CrMnP2 (Pnnm)

CrMnP2 was derived from CrMnAs2 (Pnnm; itself made from CrAs by substitution) by replacing As by P.

The geometry is from PBEsol (our DFT code, 420 eV cutoff) under symmetry constraints. Single-point runs followed with LDA (VASP).

Computing times, on virtual CPUs of a shared Intel Xeon (Granite Rapids) server
Method | k-points | One run
PBEsol (our DFT code) | 7×6×11 | 2.1 min on 2 CPUs
LDA (VASP) | 7×6×11 | not given
One run is the wall time to compute the 8-atom cell from scratch, at fixed geometry with those k-points, plus any analysis of its bands, orbitals and charges, which differs between methods.

The cell's proportions changed by 27% as it relaxed. A machine-learned potential finds that this structure, once disturbed, distorts and gains at least 108 meV per atom. The formation energy's elemental references include antiferromagnetic fcc Mn and orthorhombic P. The density of states is a broadened average over interpolated bands, and can be 20% or more from the value at the Fermi level itself. The spins were started parallel, and another order may lie lower.

data_CrMnP2
_symmetry_space_group_name_H-M 'Pnnm'
_symmetry_Int_Tables_number 58
_cell_length_a 5.244
_cell_length_b 5.783
_cell_length_c 3.114
_cell_angle_alpha 90
_cell_angle_beta 90
_cell_angle_gamma 90
loop_
_atom_site_label
_atom_site_fract_x
_atom_site_fract_y
_atom_site_fract_z
Cr1 0 0 0
Mn1 0 0.5 0
P1 0.3373 0.2484 0

Method | Formation energy (eV/atom) | Spin moment per atom (μB) | Volume per atom (Å³) | Density of states at E_F (states/eV per atom)
PBEsol | −0.572 | 0.13 | 11.80 | 0.62
LDA | n/a | 0.09 | n/a | 0.69

It has no band gap in PBEsol, and the states at the Fermi level are mainly Mn d and Cr d. The machine-learned potential SevenNet-l3i5 has no result, as it relaxes the crystal to another structure.